Relaxed structures: YIrZn

One point defect at a time was put into YIrZn: Y-on-Ir antisite (next to 3 Y and 6 Zn); Y interstitial. The perfect cell has 27 atoms. Its lattice was held, and the atoms relaxed.

YIrZn (P31m), relaxed in r2SCAN+SOC:
{"group": "P31m", "cell": {"a": 7.062, "c": 3.935}, "sites": [["Ir", "1a", 0, 0, 0.0002], ["Ir", "2b", "1/3", "2/3", 0.4997], ["Y", "3c", 0, 0.408, 0.0001], ["Zn", "3c", 0, 0.7554, 0.5001]]}

A neutral Y-on-Ir antisite (next to 3 Y and 6 Zn) in YIrZn (P31m), 27-atom cell, relaxed in r2SCAN:
{"group": "R3m", "cell": {"a": 12.26, "c": 11.749}, "sites": [["Ir", "3a", 0, 0, 0.0291], ["Ir", "3a", 0, 0, 0.6666], ["Ir", "18c", 0.0073, 0.336, 0.5016], ["Y", "3a", 0, 0, 0.297], ["Y", "9b", 0.0355, 0.5177, 0.0017], ["Y", "9b", 0.0589, 0.5294, 0.6744], ["Y", "9b", 0.0716, 0.5358, 0.3278], ["Zn", "9b", 0.152, 0.076, 0.8464], ["Zn", "9b", 0.1626, 0.0813, 0.4955], ["Zn", "9b", 0.2001, 0.1001, 0.1534]]}

A neutral Y-on-Ir antisite (next to 3 Y and 6 Zn) in YIrZn (P31m), 27-atom cell, relaxed in PBEsol:
{"group": "R3m", "cell": {"a": 12.166, "c": 11.648}, "sites": [["Ir", "3a", 0, 0, 0.0271], ["Ir", "3a", 0, 0, 0.667], ["Ir", "18c", 0.0072, 0.3351, 0.5013], ["Y", "3a", 0, 0, 0.2996], ["Y", "9b", 0.0367, 0.5184, 0.0005], ["Y", "9b", 0.059, 0.5295, 0.6735], ["Y", "9b", 0.0711, 0.5355, 0.3293], ["Zn", "9b", 0.1538, 0.0769, 0.846], ["Zn", "9b", 0.1631, 0.0816, 0.4966], ["Zn", "9b", 0.1986, 0.0993, 0.1537]]}
